Monoclinic BaSeAs2O8 from first principles

BaSeAs2O8 was built from BaTeP2O8 (C2/m) by replacing Te by Se, then replacing P by As.

r2SCAN: meta-GGA DFT (VASP), gave the structure
HSE06: hybrid DFT (VASP), relaxed for itself
PBEsol: plane-wave DFT (Quantum ESPRESSO), relaxed for itself

Computing times, on virtual CPUs of a shared Intel Xeon server
Method | k-points | One run
r2SCAN (VASP) | 6×6×3 | not given
PBEsol (Quantum ESPRESSO) | 6×6×3 | 3.3 min on 2 CPUs
sX-LDA (VASP) | 3×3×2 | not given
HSE06 (VASP) | 3×3×2 | not given
One run is the wall time to compute the 12-atom cell from scratch, at fixed geometry with those k-points, plus any analysis of its bands, orbitals and charges, which differs between methods. Semilocal runs correct the energies, forces and stresses of sX-LDA (VASP) and HSE06 (VASP) for a coarse k-mesh, and a single run's time leaves them out.

A machine-learned potential finds that this structure, once disturbed, distorts and gains at least 13 meV per atom. The HSE06 k-mesh is coarse, which can put its gap about 0.05 eV off.

Property | r2SCAN | HSE06 | PBEsol
Band gap (eV) | 2.62 | 3.46 | 2.18
Formation energy (eV/atom) | −1.509 | −1.396 | −1.395
Volume per atom (Å³) | 14.96 | 15.17 | 15.02
Bulk modulus (GPa) | 57 | n/a | 53
Harmonic-mean electron mass (m_e) | 0.682 | 0.631 | 0.663
Shear modulus (GPa) | 34 | n/a | 30

In r2SCAN the gap is indirect; the valence edge is mainly O p; the conduction edge is mainly Se p and O p. The machine-learned potential SevenNet-0 disagrees on the bulk modulus, giving 29 GPa.

At 0 K, PBEsol finds it unstable, with imaginary vibration at the zone centre (down to 99i cm⁻¹).

The crystal is monoclinic (C2/m). Its primitive cell in POSCAR format:
BaSeAs2O8
1.0
4.1063 -2.7568 -0.0343
4.1063 2.7568 -0.0343
-0.6494 0 7.9341
O As Se Ba
8 2 1 1
Direct
0.2414 0.2414 0.5282
0.7586 0.7586 0.4718
0.3102 0.3102 0.8966
0.6898 0.6898 0.1034
0.7551 0.2496 0.3073
0.2449 0.7504 0.6927
0.7504 0.2449 0.6927
0.2496 0.7551 0.3073
0.3753 0.3753 0.7039
0.6247 0.6247 0.2961
0 0 0.5
0 0 0